Relaxed structures: Sr2Ni4GaGe

In Sr2Ni4GaGe, a fraction x of the Ga atoms was replaced by Si. Every composition used one cell of 16 atoms with 2 of these sites, and the atoms and the lattice relaxed.

Sr2Ni4GaGe (P21/m), relaxed in r2SCAN (VASP):
{"group": "P2_1/m", "cell": {"a": 5.684, "b": 6.595, "c": 8.174, "beta": 90.03}, "sites": [["Ga", "2e", 0.3759, 0.75, 0.6253], ["Ge", "2e", 0.3858, 0.75, 0.1251], ["Ni", "4f", 0.3966, 0.5637, 0.8764], ["Ni", "4f", 0.4031, 0.564, 0.3741], ["Sr", "2e", 0.1214, 0.25, 0.6257], ["Sr", "2e", 0.1247, 0.25, 0.1247]]}

Sr2Ni4GaGe (P21/m), relaxed in PBEsol (VASP):
{"group": "P2_1/m", "cell": {"a": 5.624, "b": 6.562, "c": 8.135, "beta": 90.04}, "sites": [["Ga", "2e", 0.3736, 0.75, 0.6252], ["Ge", "2e", 0.3841, 0.75, 0.1252], ["Ni", "4f", 0.3947, 0.563, 0.8765], ["Ni", "4f", 0.4014, 0.5633, 0.374], ["Sr", "2e", 0.1225, 0.25, 0.6255], ["Sr", "2e", 0.1259, 0.25, 0.1249]]}

Sr4Ni8GaSiGe2 (Pm), relaxed in PBEsol (VASP):
{"group": "Pm", "cell": {"a": 5.628, "b": 6.535, "c": 8.079, "beta": 90.01}, "sites": [["Ga", "1b", 0.3782, 0.5, 0.5002], ["Ge", "1a", 0.6186, 0, 0.2504], ["Ge", "1b", 0.3885, 0.5, 0.9995], ["Ni", "2c", 0.3987, 0.3094, 0.7515], ["Ni", "2c", 0.3999, 0.3118, 0.2483], ["Ni", "2c", 0.6018, 0.1841, 0.504], ["Ni", "2c", 0.6078, 0.1841, 0.9961], ["Si", "1a", 0.5998, 0, 0.7499], ["Sr", "1a", 0.1206, 0, 0.501], ["Sr", "1a", 0.1236, 0, 0.9995], ["Sr", "1b", 0.8761, 0.5, 0.7498], ["Sr", "1b", 0.878, 0.5, 0.25]]}

Sr2Ni4SiGe (P21/m), relaxed in PBEsol (VASP):
{"group": "P2_1/m", "cell": {"a": 5.624, "b": 6.479, "c": 8.059, "beta": 90.05}, "sites": [["Ge", "2e", 0.3846, 0.25, 0.8748], ["Ni", "4f", 0.3963, 0.0624, 0.6215], ["Ni", "4f", 0.3975, 0.0646, 0.129], ["Si", "2e", 0.4036, 0.25, 0.3756], ["Sr", "2e", 0.1196, 0.75, 0.8741], ["Sr", "2e", 0.1216, 0.75, 0.3755]]}
